Relaxed structures: Fe3Te8

In Fe3Te8, one Fe atom in 9 was replaced by Cr or Mn. All runs used one cell of 33 atoms, in which the atoms and the lattice relaxed.

Fe3Te8 (R-3), spin-polarized, relaxed in r2SCAN:
{"group": "R-3", "cell": {"a": 9.229, "c": 11.008}, "sites": [["Fe", "9d", 0, 0.5, 0.5], ["Te", "6c", 0, 0, 0.1311], ["Te", "18f", 0.0018, 0.7418, 0.6264]]}

Fe3Te8 (R-3), spin-polarized, relaxed in PBEsol:
{"group": "R-3", "cell": {"a": 8.983, "c": 10.454}, "sites": [["Fe", "9d", 0, 0.5, 0.5], ["Te", "6c", 0, 0, 0.1358], ["Te", "18f", 0.0065, 0.743, 0.6199]]}

Cr substituting for Fe in Fe3Te8 (R-3), 1 in 9, spin-polarized, relaxed in r2SCAN:
{"group": "P-1", "cell": {"a": 9.262, "b": 9.267, "c": 11.071, "alpha": 89.93, "beta": 89.89, "gamma": 60.16}, "sites": [["Cr", "1f", 0.5, 0, 0.5], ["Fe", "1g", 0, 0.5, 0.5], ["Fe", "1h", 0.5, 0.5, 0.5], ["Fe", "2i", 0.1658, 0.1669, 0.1659], ["Fe", "2i", 0.1675, 0.6654, 0.166], ["Fe", "2i", 0.3334, 0.8332, 0.835], ["Te", "2i", 0.0003, 0.7407, 0.3714], ["Te", "2i", 0.0011, 0.9996, 0.8705], ["Te", "2i", 0.0732, 0.5923, 0.7064], ["Te", "2i", 0.0735, 0.3328, 0.9606], ["Te", "2i", 0.2485, 0.001, 0.3706], ["Te", "2i", 0.2625, 0.7406, 0.6283], ["Te", "2i", 0.33, 0.3415, 0.4625], ["Te", "2i", 0.3304, 0.0772, 0.7139], ["Te", "2i", 0.3324, 0.5927, 0.9601], ["Te", "2i", 0.3339, 0.332, 0.2015], ["Te", "2i", 0.407, 0.925, 0.041], ["Te", "2i", 0.4071, 0.6659, 0.2931]]}

Cr substituting for Fe in Fe3Te8 (R-3), 1 in 9, spin-polarized, relaxed in PBEsol:
{"group": "P-1", "cell": {"a": 8.968, "b": 8.977, "c": 10.6, "alpha": 89.82, "beta": 89.76, "gamma": 60.4}, "sites": [["Cr", "1f", 0.5, 0, 0.5], ["Fe", "1g", 0, 0.5, 0.5], ["Fe", "1h", 0.5, 0.5, 0.5], ["Fe", "2i", 0.1655, 0.1679, 0.164], ["Fe", "2i", 0.1685, 0.6651, 0.1658], ["Fe", "2i", 0.3334, 0.8332, 0.8347], ["Te", "2i", 0.001, 0.9995, 0.8661], ["Te", "2i", 0.0048, 0.7382, 0.3757], ["Te", "2i", 0.0689, 0.5914, 0.7112], ["Te", "2i", 0.0734, 0.3278, 0.9557], ["Te", "2i", 0.2445, 0.0085, 0.3747], ["Te", "2i", 0.2666, 0.7429, 0.6236], ["Te", "2i", 0.3263, 0.3452, 0.468], ["Te", "2i", 0.3275, 0.5969, 0.9561], ["Te", "2i", 0.3338, 0.3327, 0.1976], ["Te", "2i", 0.3357, 0.0779, 0.7224], ["Te", "2i", 0.4018, 0.9242, 0.0459], ["Te", "2i", 0.4081, 0.6618, 0.2887]]}

Mn substituting for Fe in Fe3Te8 (R-3), 1 in 9, spin-polarized, relaxed in r2SCAN:
{"group": "P-1", "cell": {"a": 9.247, "b": 9.282, "c": 11.089, "alpha": 89.97, "beta": 89.81, "gamma": 60.3}, "sites": [["Fe", "1g", 0, 0.5, 0.5], ["Fe", "1h", 0.5, 0.5, 0.5], ["Fe", "2i", 0.1651, 0.1678, 0.165], ["Fe", "2i", 0.1678, 0.6649, 0.1658], ["Fe", "2i", 0.3338, 0.8327, 0.8353], ["Mn", "1f", 0.5, 0, 0.5], ["Te", "2i", 0.0003, 0.2596, 0.629], ["Te", "2i", 0.001, 0.9992, 0.8699], ["Te", "2i", 0.073, 0.5924, 0.7065], ["Te", "2i", 0.0742, 0.3327, 0.9603], ["Te", "2i", 0.2432, 0.0027, 0.3688], ["Te", "2i", 0.2636, 0.7403, 0.6285], ["Te", "2i", 0.3262, 0.3483, 0.463], ["Te", "2i", 0.3302, 0.0776, 0.7165], ["Te", "2i", 0.3322, 0.5927, 0.9602], ["Te", "2i", 0.3333, 0.3328, 0.2018], ["Te", "2i", 0.4062, 0.9253, 0.0407], ["Te", "2i", 0.4066, 0.6674, 0.2932]]}

Mn substituting for Fe in Fe3Te8 (R-3), 1 in 9, spin-polarized, relaxed in PBEsol:
{"group": "P-1", "cell": {"a": 8.956, "b": 8.968, "c": 10.57, "alpha": 89.82, "beta": 89.83, "gamma": 60.24}, "sites": [["Fe", "1g", 0, 0.5, 0.5], ["Fe", "1h", 0.5, 0.5, 0.5], ["Fe", "2i", 0.1658, 0.1676, 0.1649], ["Fe", "2i", 0.168, 0.6654, 0.1664], ["Fe", "2i", 0.3335, 0.8336, 0.8341], ["Mn", "1f", 0.5, 0, 0.5], ["Te", "2i", 0.0006, 0.9995, 0.8654], ["Te", "2i", 0.0063, 0.7378, 0.3773], ["Te", "2i", 0.0689, 0.5911, 0.7115], ["Te", "2i", 0.0751, 0.327, 0.9552], ["Te", "2i", 0.2508, 0.0079, 0.3763], ["Te", "2i", 0.2654, 0.7436, 0.6229], ["Te", "2i", 0.3271, 0.5973, 0.9552], ["Te", "2i", 0.3285, 0.3416, 0.4684], ["Te", "2i", 0.3336, 0.3326, 0.1972], ["Te", "2i", 0.3371, 0.0759, 0.7197], ["Te", "2i", 0.4024, 0.9236, 0.0458], ["Te", "2i", 0.4096, 0.66, 0.2881]]}
